Relaxed structures: Hg2Zn3S2Te3

A uniaxial stress strained Hg2Zn3S2Te3 along [100]. Positive strain is tensile. Indices refer to the conventional cell of the ordered crystal (Imm2). The atoms and the rest of the lattice relaxed, so that the only stress is the imposed one.

Hg2Zn3S2Te3 (Imm2), relaxed in r2SCAN+D3(BJ)-ATM (our DFT code):
{"group": "Imm2", "cell": {"a": 4.208, "b": 4.247, "c": 30.082}, "sites": [["Hg", "2b", 0, 0.5, 0.5152], ["Hg", "2b", 0, 0.5, 0.8945], ["S", "2a", 0, 0, 0.5642], ["S", "2a", 0, 0, 0.7437], ["Te", "2a", 0, 0, 0.1535], ["Te", "2a", 0, 0, 0.3337], ["Te", "2a", 0, 0, 0.9545], ["Zn", "2b", 0, 0.5, 0.1029], ["Zn", "2b", 0, 0.5, 0.2831], ["Zn", "2b", 0, 0.5, 0.7048]]}

Hg2Zn3S2Te3 (Imm2), relaxed in HSE06 (our DFT code):
{"group": "Imm2", "cell": {"a": 4.245, "b": 4.276, "c": 30.27}, "sites": [["Hg", "2b", 0, 0.5, 0.5143], ["Hg", "2b", 0, 0.5, 0.895], ["S", "2a", 0, 0, 0.5629], ["S", "2a", 0, 0, 0.7442], ["Te", "2a", 0, 0, 0.1532], ["Te", "2a", 0, 0, 0.3351], ["Te", "2a", 0, 0, 0.9543], ["Zn", "2b", 0, 0.5, 0.1022], ["Zn", "2b", 0, 0.5, 0.2841], ["Zn", "2b", 0, 0.5, 0.7047]]}

Hg2Zn3S2Te3 (Imm2), relaxed in HSE12+SOC (our DFT code):
{"group": "Imm2", "cell": {"a": 4.235, "b": 4.264, "c": 30.149}, "sites": [["Hg", "2a", 0, 0, 0.514], ["Hg", "2a", 0, 0, 0.8953], ["S", "2b", 0, 0.5, 0.5622], ["S", "2b", 0, 0.5, 0.7445], ["Te", "2b", 0, 0.5, 0.153], ["Te", "2b", 0, 0.5, 0.3357], ["Te", "2b", 0, 0.5, 0.9544], ["Zn", "2a", 0, 0, 0.1017], ["Zn", "2a", 0, 0, 0.2844], ["Zn", "2a", 0, 0, 0.7047]]}

Hg2Zn3S2Te3 (Imm2), relaxed in optB88-vdW (CP2K):
{"group": "Imm2", "cell": {"a": 4.282, "b": 4.328, "c": 30.836}, "sites": [["Hg", "2a", 0, 0, 0.516], ["Hg", "2a", 0, 0, 0.8943], ["S", "2b", 0, 0.5, 0.5649], ["S", "2b", 0, 0.5, 0.7433], ["Te", "2b", 0, 0.5, 0.1536], ["Te", "2b", 0, 0.5, 0.333], ["Te", "2b", 0, 0.5, 0.9547], ["Zn", "2a", 0, 0, 0.1031], ["Zn", "2a", 0, 0, 0.2825], ["Zn", "2a", 0, 0, 0.7046]]}

Hg2Zn3S2Te3 (Imm2), -2% uniaxial strain along [100], relaxed in r2SCAN (our DFT code):
{"group": "Imm2", "cell": {"a": 4.142, "b": 4.264, "c": 30.6}, "sites": [["Hg", "2a", 0, 0, 0.5154], ["Hg", "2a", 0, 0, 0.895], ["S", "2b", 0, 0.5, 0.5637], ["S", "2b", 0, 0.5, 0.7435], ["Te", "2b", 0, 0.5, 0.1531], ["Te", "2b", 0, 0.5, 0.3336], ["Te", "2b", 0, 0.5, 0.954], ["Zn", "2a", 0, 0, 0.1031], ["Zn", "2a", 0, 0, 0.2836], ["Zn", "2a", 0, 0, 0.705]]}

Hg2Zn3S2Te3 (Imm2), -2% uniaxial strain along [100], relaxed in PBEsol (our DFT code):
{"group": "Imm2", "cell": {"a": 4.11, "b": 4.234, "c": 30.336}, "sites": [["Hg", "2a", 0, 0, 0.5155], ["Hg", "2a", 0, 0, 0.8952], ["S", "2b", 0, 0.5, 0.5634], ["S", "2b", 0, 0.5, 0.7435], ["Te", "2b", 0, 0.5, 0.153], ["Te", "2b", 0, 0.5, 0.3338], ["Te", "2b", 0, 0.5, 0.9539], ["Zn", "2a", 0, 0, 0.1029], ["Zn", "2a", 0, 0, 0.2837], ["Zn", "2a", 0, 0, 0.7051]]}

Hg2Zn3S2Te3 (Imm2), -2% uniaxial strain along [100], relaxed in HSE06 (our DFT code):
{"group": "Imm2", "cell": {"a": 4.16, "b": 4.277, "c": 30.635}, "sites": [["Hg", "2a", 0, 0, 0.5146], ["Hg", "2a", 0, 0, 0.8956], ["S", "2b", 0, 0.5, 0.5624], ["S", "2b", 0, 0.5, 0.744], ["Te", "2b", 0, 0.5, 0.1528], ["Te", "2b", 0, 0.5, 0.3349], ["Te", "2b", 0, 0.5, 0.9539], ["Zn", "2a", 0, 0, 0.1024], ["Zn", "2a", 0, 0, 0.2845], ["Zn", "2a", 0, 0, 0.7049]]}

Hg2Zn3S2Te3 (Imm2), -2% uniaxial strain along [100], relaxed in HSE12+SOC (our DFT code):
{"group": "Imm2", "cell": {"a": 4.15, "b": 4.265, "c": 30.514}, "sites": [["Hg", "2a", 0, 0, 0.5144], ["Hg", "2a", 0, 0, 0.8958], ["S", "2b", 0, 0.5, 0.5618], ["S", "2b", 0, 0.5, 0.7442], ["Te", "2b", 0, 0.5, 0.1526], ["Te", "2b", 0, 0.5, 0.3355], ["Te", "2b", 0, 0.5, 0.9539], ["Zn", "2a", 0, 0, 0.102], ["Zn", "2a", 0, 0, 0.2848], ["Zn", "2a", 0, 0, 0.705]]}

Hg2Zn3S2Te3 (Imm2), -1% uniaxial strain along [100], relaxed in r2SCAN (our DFT code):
{"group": "Imm2", "cell": {"a": 4.184, "b": 4.264, "c": 30.413}, "sites": [["Hg", "2a", 0, 0, 0.5153], ["Hg", "2a", 0, 0, 0.8948], ["S", "2b", 0, 0.5, 0.5639], ["S", "2b", 0, 0.5, 0.7436], ["Te", "2b", 0, 0.5, 0.1533], ["Te", "2b", 0, 0.5, 0.3337], ["Te", "2b", 0, 0.5, 0.9542], ["Zn", "2a", 0, 0, 0.103], ["Zn", "2a", 0, 0, 0.2834], ["Zn", "2a", 0, 0, 0.7048]]}

Hg2Zn3S2Te3 (Imm2), -1% uniaxial strain along [100], relaxed in PBEsol (our DFT code):
{"group": "Imm2", "cell": {"a": 4.152, "b": 4.233, "c": 30.147}, "sites": [["Hg", "2b", 0, 0.5, 0.5153], ["Hg", "2b", 0, 0.5, 0.8949], ["S", "2a", 0, 0, 0.5636], ["S", "2a", 0, 0, 0.7436], ["Te", "2a", 0, 0, 0.1532], ["Te", "2a", 0, 0, 0.3339], ["Te", "2a", 0, 0, 0.9542], ["Zn", "2b", 0, 0.5, 0.1028], ["Zn", "2b", 0, 0.5, 0.2835], ["Zn", "2b", 0, 0.5, 0.705]]}

Hg2Zn3S2Te3 (Imm2), -1% uniaxial strain along [100], relaxed in HSE06 (our DFT code):
{"group": "Imm2", "cell": {"a": 4.203, "b": 4.276, "c": 30.453}, "sites": [["Hg", "2a", 0, 0, 0.5145], ["Hg", "2a", 0, 0, 0.8953], ["S", "2b", 0, 0.5, 0.5626], ["S", "2b", 0, 0.5, 0.7441], ["Te", "2b", 0, 0.5, 0.153], ["Te", "2b", 0, 0.5, 0.335], ["Te", "2b", 0, 0.5, 0.9541], ["Zn", "2a", 0, 0, 0.1023], ["Zn", "2a", 0, 0, 0.2843], ["Zn", "2a", 0, 0, 0.7048]]}

Hg2Zn3S2Te3 (Imm2), -1% uniaxial strain along [100], relaxed in HSE12+SOC (our DFT code):
{"group": "Imm2", "cell": {"a": 4.193, "b": 4.265, "c": 30.332}, "sites": [["Hg", "2a", 0, 0, 0.5142], ["Hg", "2a", 0, 0, 0.8956], ["S", "2b", 0, 0.5, 0.562], ["S", "2b", 0, 0.5, 0.7443], ["Te", "2b", 0, 0.5, 0.1528], ["Te", "2b", 0, 0.5, 0.3356], ["Te", "2b", 0, 0.5, 0.9542], ["Zn", "2a", 0, 0, 0.1018], ["Zn", "2a", 0, 0, 0.2846], ["Zn", "2a", 0, 0, 0.7048]]}

Hg2Zn3S2Te3 (Imm2), +1% uniaxial strain along [100], relaxed in r2SCAN (our DFT code):
{"group": "Imm2", "cell": {"a": 4.265, "b": 4.269, "c": 30.03}, "sites": [["Hg", "2a", 0, 0, 0.1057], ["Hg", "2a", 0, 0, 0.485], ["S", "2b", 0, 0.5, 0.7561], ["S", "2b", 0, 0.5, 0.9356], ["Te", "2b", 0, 0.5, 0.1661], ["Te", "2b", 0, 0.5, 0.3463], ["Te", "2b", 0, 0.5, 0.5454], ["Zn", "2a", 0, 0, 0.2954], ["Zn", "2a", 0, 0, 0.717], ["Zn", "2a", 0, 0, 0.8973]]}

Hg2Zn3S2Te3 (Imm2), +1% uniaxial strain along [100], relaxed in PBEsol (our DFT code):
{"group": "Imm2", "cell": {"a": 4.234, "b": 4.236, "c": 29.762}, "sites": [["Hg", "2b", 0, 0.5, 0.1056], ["Hg", "2b", 0, 0.5, 0.485], ["S", "2a", 0, 0, 0.7561], ["S", "2a", 0, 0, 0.9359], ["Te", "2a", 0, 0, 0.1659], ["Te", "2a", 0, 0, 0.3464], ["Te", "2a", 0, 0, 0.5454], ["Zn", "2b", 0, 0.5, 0.2953], ["Zn", "2b", 0, 0.5, 0.717], ["Zn", "2b", 0, 0.5, 0.8975]]}

Hg2Zn3S2Te3 (Imm2), +1% uniaxial strain along [100], relaxed in HSE06 (our DFT code):
{"group": "Imm2", "cell": {"a": 4.276, "b": 4.288, "c": 30.08}, "sites": [["Hg", "2a", 0, 0, 0.1052], ["Hg", "2a", 0, 0, 0.4858], ["S", "2b", 0, 0.5, 0.7556], ["S", "2b", 0, 0.5, 0.9369], ["Te", "2b", 0, 0.5, 0.1648], ["Te", "2b", 0, 0.5, 0.3466], ["Te", "2b", 0, 0.5, 0.5454], ["Zn", "2a", 0, 0, 0.2954], ["Zn", "2a", 0, 0, 0.7162], ["Zn", "2a", 0, 0, 0.8979]]}

Hg2Zn3S2Te3 (Imm2), +1% uniaxial strain along [100], relaxed in HSE12+SOC (our DFT code):
{"group": "Imm2", "cell": {"a": 4.264, "b": 4.277, "c": 29.959}, "sites": [["Hg", "2a", 0, 0, 0.1049], ["Hg", "2a", 0, 0, 0.4861], ["S", "2b", 0, 0.5, 0.7554], ["S", "2b", 0, 0.5, 0.9375], ["Te", "2b", 0, 0.5, 0.1642], ["Te", "2b", 0, 0.5, 0.3468], ["Te", "2b", 0, 0.5, 0.5454], ["Zn", "2a", 0, 0, 0.2954], ["Zn", "2a", 0, 0, 0.7158], ["Zn", "2a", 0, 0, 0.8984]]}

Hg2Zn3S2Te3 (Imm2), +2% uniaxial strain along [100], relaxed in r2SCAN (our DFT code):
{"group": "Imm2", "cell": {"a": 4.266, "b": 4.311, "c": 29.833}, "sites": [["Hg", "2b", 0, 0.5, 0.106], ["Hg", "2b", 0, 0.5, 0.4852], ["S", "2a", 0, 0, 0.756], ["S", "2a", 0, 0, 0.9354], ["Te", "2a", 0, 0, 0.166], ["Te", "2a", 0, 0, 0.3461], ["Te", "2a", 0, 0, 0.5451], ["Zn", "2b", 0, 0.5, 0.2955], ["Zn", "2b", 0, 0.5, 0.7172], ["Zn", "2b", 0, 0.5, 0.8974]]}

Hg2Zn3S2Te3 (Imm2), +2% uniaxial strain along [100], relaxed in PBEsol (our DFT code):
{"group": "Imm2", "cell": {"a": 4.234, "b": 4.278, "c": 29.562}, "sites": [["Hg", "2a", 0, 0, 0.1059], ["Hg", "2a", 0, 0, 0.4851], ["S", "2b", 0, 0.5, 0.7559], ["S", "2b", 0, 0.5, 0.9357], ["Te", "2b", 0, 0.5, 0.1658], ["Te", "2b", 0, 0.5, 0.3462], ["Te", "2b", 0, 0.5, 0.5452], ["Zn", "2a", 0, 0, 0.2954], ["Zn", "2a", 0, 0, 0.7172], ["Zn", "2a", 0, 0, 0.8976]]}

Hg2Zn3S2Te3 (Imm2), +2% uniaxial strain along [100], relaxed in r2SCAN+D3(BJ)-ATM (our DFT code):
{"group": "Imm2", "cell": {"a": 4.248, "b": 4.293, "c": 29.681}, "sites": [["Hg", "2b", 0, 0.5, 0.106], ["Hg", "2b", 0, 0.5, 0.485], ["S", "2a", 0, 0, 0.7561], ["S", "2a", 0, 0, 0.9353], ["Te", "2a", 0, 0, 0.1662], ["Te", "2a", 0, 0, 0.3461], ["Te", "2a", 0, 0, 0.5451], ["Zn", "2b", 0, 0.5, 0.2955], ["Zn", "2b", 0, 0.5, 0.7174], ["Zn", "2b", 0, 0.5, 0.8974]]}

Hg2Zn3S2Te3 (Imm2), +2% uniaxial strain along [100], relaxed in HSE06 (our DFT code):
{"group": "Imm2", "cell": {"a": 4.277, "b": 4.33, "c": 29.89}, "sites": [["Hg", "2b", 0, 0.5, 0.1055], ["Hg", "2b", 0, 0.5, 0.486], ["S", "2a", 0, 0, 0.7555], ["S", "2a", 0, 0, 0.9367], ["Te", "2a", 0, 0, 0.1647], ["Te", "2a", 0, 0, 0.3464], ["Te", "2a", 0, 0, 0.5452], ["Zn", "2b", 0, 0.5, 0.2955], ["Zn", "2b", 0, 0.5, 0.7164], ["Zn", "2b", 0, 0.5, 0.8981]]}

Hg2Zn3S2Te3 (Imm2), +2% uniaxial strain along [100], relaxed in HSE12+SOC (our DFT code):
{"group": "Imm2", "cell": {"a": 4.264, "b": 4.32, "c": 29.769}, "sites": [["Hg", "2a", 0, 0, 0.1052], ["Hg", "2a", 0, 0, 0.4863], ["S", "2b", 0, 0.5, 0.7553], ["S", "2b", 0, 0.5, 0.9373], ["Te", "2b", 0, 0.5, 0.1641], ["Te", "2b", 0, 0.5, 0.3466], ["Te", "2b", 0, 0.5, 0.5452], ["Zn", "2a", 0, 0, 0.2955], ["Zn", "2a", 0, 0, 0.716], ["Zn", "2a", 0, 0, 0.8985]]}

Hg2Zn3S2Te3 (Imm2), +2% uniaxial strain along [100], relaxed in optB88-vdW (CP2K):
{"group": "Imm2", "cell": {"a": 4.331, "b": 4.367, "c": 30.428}, "sites": [["Hg", "2b", 0, 0.5, 0.1063], ["Hg", "2b", 0, 0.5, 0.4844], ["S", "2a", 0, 0, 0.7563], ["S", "2a", 0, 0, 0.9349], ["Te", "2a", 0, 0, 0.1669], ["Te", "2a", 0, 0, 0.346], ["Te", "2a", 0, 0, 0.5452], ["Zn", "2b", 0, 0.5, 0.2953], ["Zn", "2b", 0, 0.5, 0.7177], ["Zn", "2b", 0, 0.5, 0.897]]}

Hg2Zn3S2Te3 (Imm2), +2% uniaxial strain along [100], other dimensions held, relaxed in r2SCAN (our DFT code):
{"group": "Imm2", "cell": {"a": 4.265, "b": 4.311, "c": 30.223}, "sites": [["Hg", "2b", 0, 0.5, 0.1059], ["Hg", "2b", 0, 0.5, 0.4854], ["S", "2a", 0, 0, 0.756], ["S", "2a", 0, 0, 0.9356], ["Te", "2a", 0, 0, 0.1658], ["Te", "2a", 0, 0, 0.3462], ["Te", "2a", 0, 0, 0.5452], ["Zn", "2b", 0, 0.5, 0.2956], ["Zn", "2b", 0, 0.5, 0.717], ["Zn", "2b", 0, 0.5, 0.8974]]}

Hg2Zn3S2Te3 (Imm2), +2% uniaxial strain along [100], other dimensions held, relaxed in PBEsol (our DFT code):
{"group": "Imm2", "cell": {"a": 4.233, "b": 4.278, "c": 29.956}, "sites": [["Hg", "2b", 0, 0.5, 0.1058], ["Hg", "2b", 0, 0.5, 0.4853], ["S", "2a", 0, 0, 0.7559], ["S", "2a", 0, 0, 0.9359], ["Te", "2a", 0, 0, 0.1656], ["Te", "2a", 0, 0, 0.3462], ["Te", "2a", 0, 0, 0.5453], ["Zn", "2b", 0, 0.5, 0.2955], ["Zn", "2b", 0, 0.5, 0.7169], ["Zn", "2b", 0, 0.5, 0.8976]]}

Hg2Zn3S2Te3 (Imm2), +2% uniaxial strain along [100], other dimensions held, relaxed in HSE06 (our DFT code):
{"group": "Imm2", "cell": {"a": 4.276, "b": 4.33, "c": 30.267}, "sites": [["Hg", "2b", 0, 0.5, 0.1054], ["Hg", "2b", 0, 0.5, 0.4862], ["S", "2a", 0, 0, 0.7555], ["S", "2a", 0, 0, 0.9369], ["Te", "2a", 0, 0, 0.1645], ["Te", "2a", 0, 0, 0.3465], ["Te", "2a", 0, 0, 0.5453], ["Zn", "2b", 0, 0.5, 0.2956], ["Zn", "2b", 0, 0.5, 0.7161], ["Zn", "2b", 0, 0.5, 0.898]]}

Hg2Zn3S2Te3 (Imm2), +2% uniaxial strain along [100], other dimensions held, relaxed in HSE12+SOC (our DFT code):
{"group": "Imm2", "cell": {"a": 4.265, "b": 4.32, "c": 30.146}, "sites": [["Hg", "2b", 0, 0.5, 0.1051], ["Hg", "2b", 0, 0.5, 0.4865], ["S", "2a", 0, 0, 0.7552], ["S", "2a", 0, 0, 0.9375], ["Te", "2a", 0, 0, 0.1638], ["Te", "2a", 0, 0, 0.3467], ["Te", "2a", 0, 0, 0.5453], ["Zn", "2b", 0, 0.5, 0.2956], ["Zn", "2b", 0, 0.5, 0.7158], ["Zn", "2b", 0, 0.5, 0.8985]]}
